Relaxed structures: C6H3I2NO3

In C6H3I2NO3, every O atom was replaced by S, Se or Te. Each began in the structure of C6H3I2NO3, and the atoms and the lattice relaxed within its symmetry.

C6H3I2NO3 (P-1), relaxed in r2SCAN+D3(BJ):
{"group": "P-1", "cell": {"a": 7.935, "b": 8.057, "c": 8.1, "alpha": 70.34, "beta": 67.37, "gamma": 68.05}, "sites": [["C", "2i", 0.1602, 0.6519, 0.4987], ["C", "2i", 0.1827, 0.466, 0.5794], ["C", "2i", 0.2952, 0.7036, 0.3385], ["C", "2i", 0.3348, 0.3309, 0.5017], ["C", "2i", 0.4532, 0.5714, 0.2561], ["C", "2i", 0.468, 0.3843, 0.3406], ["H", "2i", 0.0396, 0.7533, 0.5621], ["H", "2i", 0.3163, 0.4716, 0.9449], ["H", "2i", 0.3479, 0.1877, 0.5682], ["I", "2i", 0.2691, 0.9825, 0.2222], ["I", "2i", 0.2992, 0.8132, 0.7798], ["N", "2i", 0.0455, 0.4109, 0.751], ["O", "2i", 0.0679, 0.2467, 0.821], ["O", "2i", 0.0881, 0.467, 0.1809], ["O", "2i", 0.4186, 0.3704, 0.8954]]}

C6H3I2NSe3 (P-1), relaxed in r2SCAN+D3(BJ):
{"group": "P-1", "cell": {"a": 7.254, "b": 8.12, "c": 9.996, "alpha": 72.22, "beta": 76.75, "gamma": 85.03}, "sites": [["C", "2i", 0.2941, 0.647, 0.7236], ["C", "2i", 0.3459, 0.5137, 0.8335], ["C", "2i", 0.3462, 0.496, 0.3197], ["C", "2i", 0.3991, 0.3589, 0.4261], ["C", "2i", 0.416, 0.7128, 0.589], ["C", "2i", 0.4752, 0.5666, 0.1903], ["H", "2i", 0.2064, 0.554, 0.3382], ["H", "2i", 0.2479, 0.4679, 0.9358], ["H", "2i", 0.4981, 0.1094, 0.6642], ["I", "2i", 0.0138, 0.7421, 0.764], ["I", "2i", 0.1844, 0.2718, 0.6118], ["N", "2i", 0.4388, 0.719, 0.0903], ["Se", "2i", 0.2042, 0.8132, 0.0854], ["Se", "2i", 0.3199, 0.8788, 0.4406], ["Se", "2i", 0.3549, 0.1015, 0.9898]]}

C6H3I2NTe3 (P-1), relaxed in rVV10:
{"group": "P-1", "cell": {"a": 7.551, "b": 9.022, "c": 9.619, "alpha": 108.24, "beta": 100.06, "gamma": 101.87}, "sites": [["C", "2i", 0.3436, 0.5061, 0.2074], ["C", "2i", 0.3442, 0.6119, 0.77], ["C", "2i", 0.354, 0.4833, 0.6492], ["C", "2i", 0.3592, 0.3787, 0.0884], ["C", "2i", 0.4842, 0.6834, 0.9078], ["C", "2i", 0.4911, 0.5831, 0.3431], ["H", "2i", 0.2181, 0.5475, 0.198], ["H", "2i", 0.2409, 0.4325, 0.546], ["H", "2i", 0.2412, 0.8353, 0.0325], ["I", "2i", 0.1013, 0.6963, 0.7235], ["I", "2i", 0.1222, 0.2736, 0.8913], ["N", "2i", 0.4771, 0.7114, 0.4614], ["Te", "2i", 0.2834, 0.8648, 0.4244], ["Te", "2i", 0.2889, 0.1528, 0.3549], ["Te", "2i", 0.4715, 0.8667, 0.1087]]}
